Crystal record: CoAs3O9 (Cc)

The starting structure is that of CrP3O9 (Cc), with Cr replaced by Co, and P replaced by As.

VASP relaxed the atoms and the lattice in PBE+U, with PBE PAW potentials (O, Co, As), a 520 eV cutoff, Gaussian smearing of 0.05 eV, U = 3.32 eV on Co d and 4×4×2 k-points along the computed cell's own vectors. r2SCAN was run once at that geometry, with no U, from the same starting spins. The spins are collinear and spin–orbit coupling is left out, so no moment has an orbital part. An atom's moment is the part within a sphere round it, so the atoms' moments needn't add up to the cell's. In a test, such moments on V to Ni lay typically 0.2 to 0.4 μB from measured ordered moments. In a test, a search of spin orders like the one below ended with antiparallel spins for three in four known antiferromagnets, and with parallel ones for seven in eight ferromagnets.

Computing times, on virtual CPUs of a shared server
Method | k-points | Work | Runs | Total CPU time
PBE+U (VASP) | 4×4×2 | 1 cell of 26 atoms, relaxed | 17 | 9.8 h
r2SCAN (VASP) | 4×4×2 | 1 cell of 26 atoms, fixed geometry | 1 | 1.7 h
A total includes any relaxation, mostly from another method's geometry, and further runs for band edges, spin states, other properties or references, whose cells and meshes can differ.

The PBE+U formation energy is against the pure elements, each relaxed by the same method but with no U on Co. It includes the fitted corrections of Wang et al. (2021) that the Materials Project uses: −0.687 eV for each O and −1.638 eV for each Co. In a test on known compounds, such values lay typically 0.05 eV per atom from measured enthalpies, and over 0.18 in one case of ten. It doesn't show whether the crystal is stable against other compounds.

The crystal is monoclinic (Cc). Its 26-atom cell in fractional coordinates:
a, b, c = 6.918, 6.918, 9.953 Å; α, β, γ = 93.03°, 93.03°, 61.23°
O 0.6173 0.308 0.9337
O 0.308 0.6173 0.4337
O 0.3573 0.5178 0.1524
O 0.5178 0.3573 0.6524
O 0.6025 0.1322 0.4087
O 0.1322 0.6025 0.9087
O 0.815 0.2614 0.2352
O 0.2614 0.815 0.7352
O 0.9247 0.8091 0.2446
O 0.8091 0.9247 0.7446
O 0.1309 0.3721 0.3379
O 0.3721 0.1309 0.8379
O 0.0737 0.5393 0.6207
O 0.5393 0.0737 0.1207
O 0.2639 0.9273 0.2588
O 0.9273 0.2639 0.7588
O 0.1064 0.2684 0.0607
O 0.2684 0.1064 0.5607
Co 0.3289 0.3387 0.5
Co 0.3387 0.3289 0
As 0.091 0.2082 0.221
As 0.2082 0.091 0.721
As 0.2144 0.698 0.2754
As 0.698 0.2144 0.7754
As 0.699 0.0829 0.2516
As 0.0829 0.699 0.7516

Spin moments in μB, in the same order of atoms:
PBE+U: −0.10 0.10 −0.08 0.08 0.10 −0.10 0.00 0.00 0.01 −0.01 0.08 −0.08 0.08 −0.08 0.00 0.00 −0.11 0.11 3.12 −3.12 0.00 0.00 0.00 0.00 0.00 0.00
r2SCAN: −0.11 0.11 −0.09 0.09 0.11 −0.11 0.00 0.00 0.01 −0.01 0.08 −0.08 0.08 −0.08 0.00 0.00 −0.12 0.12 3.09 −3.09 0.00 0.00 −0.01 0.01 0.00 0.00

Net spin moment of the 26-atom cell: PBE+U gives 0.00 μB, r2SCAN gives 0.00 μB
Formation energy: PBE+U gives −1.488 eV/atom
Volume: PBE+U gives 16.03 Å³ per atom

In PBE+U the state given has antiparallel spins that cancel, and a gap at the computed k-points. Its spins started with sizes of 4 μB on Co. The crystal was first relaxed from a start with parallel spins, and one other pattern of signs was then tried at that geometry. That lay 10 meV per atom of Co below the first state, so it was relaxed in its turn and is the one given. The first had parallel spins, with a net moment of 8.00 μB for this cell. An order that wasn't tried may lie lower. The same was done from low starting moments on Co, which ended 15 meV per atom higher, with no moment on Co. The relaxation kept the symmetry of the atoms and their starting spins. Any distortions of under 0.02 Å were then averaged out.